GdZn3As3 (Pnma)

The starting structure is that of LaZn3As3 (Pnma), with La replaced by Gd.

Method
VASP relaxed the atoms and the lattice in PBE+U, with PBE PAW potentials (Zn, As, Gd), a 520 eV cutoff, Gaussian smearing of 0.1 eV, U = 6 eV on Gd f and 2×7×2 k-points along the computed cell's own vectors. The spins are collinear and spin–orbit coupling is left out, so no moment has an orbital part. An atom's moment is the part within a sphere round it, so the atoms' moments needn't add up to the cell's. In a test, a search of spin orders like the one below ended with antiparallel spins for three in four known antiferromagnets, and with parallel ones for seven in eight ferromagnets.

Computing times, on virtual CPUs of a shared server
Method | k-points | Work | Runs | Total CPU time
PBE+U (VASP) | 2×7×2 | 1 cell of 28 atoms, relaxed | 4 | 17 h
A total includes any relaxation, mostly from another method's geometry, and further runs for band edges, spin states, other properties or references, whose cells and meshes can differ.

The PBE+U formation energy is against the pure elements, each relaxed by the same method, and has no fitted corrections. In a test on known compounds, such values lay typically 0.05 eV per atom from measured enthalpies, and over 0.18 in one case of ten. It doesn't show whether the crystal is stable against other compounds.

Results
Property | Method and value
Net spin moment of the 28-atom cell | PBE+U gives 28.05 μB
Formation energy | PBE+U gives −0.494 eV/atom
Volume | PBE+U gives 20.96 Å³ per atom

In PBE+U the state given has parallel spins, and no gap or one of under 0.1 eV. Its spins started with sizes of 7 μB on Gd. The crystal was first relaxed from a start with parallel spins, and two other patterns of signs were then tried at that geometry. The first state is the one given. The nearest other had antiparallel spins that cancel, and lay within 1 meV per atom of Gd of it, above or below. So small a difference leaves the true order open. The relaxation kept the symmetry of the atoms and their starting spins. Any distortions of under 0.02 Å were then averaged out.

Structure
The crystal is orthorhombic, Pnma (No. 62), with a = 12.597 Å, b = 4.053 Å, c = 11.497 Å. These and the sites are of the conventional cell, and the computed one has 28 atoms.

Element | Site | Position | Spin moment in PBE+U (μB)
Zn | 4c | 0.0553, 1/4, 0.7338 | −0.01
Zn | 4c | 0.2288, 1/4, 0.1612 | −0.01
Zn | 4c | 0.0674, 3/4, 0.0421 | −0.01
As | 4c | 0.1432, 1/4, 0.9341 | −0.02
As | 4c | 0.1455, 3/4, 0.2474 | −0.02
As | 4c | 0.4195, 1/4, 0.1074 | −0.03
Gd | 4c | 0.1661, 1/4, 0.4426 | 6.89